Relaxed structures: GaB3N3P

In GaB3N3P, every P atom was replaced by As or Sb. Each began in the structure of GaB3N3P, and the atoms and the lattice relaxed within its symmetry.

GaB3N3As (Cm), held on the lattice of GaB3N3P, relaxed in PBE+D3(BJ) (VASP):
{"group": "Cm", "cell": {"a": 13.838, "b": 2.803, "c": 5.043, "beta": 110.98}, "sites": [["As", "2a", 0.0286, 0, 0.7065], ["B", "2a", 0.2562, 0.5, 0.4095], ["B", "2a", 0.4862, 0, 0.4444], ["B", "2a", 0.4873, 0.5, 0.0406], ["Ga", "2a", 0.2421, 0, 0.8972], ["N", "2a", 0.2534, 0, 0.5408], ["N", "2a", 0.2639, 0.5, 0.1371], ["N", "2a", 0.4823, 0, 0.1573]]}
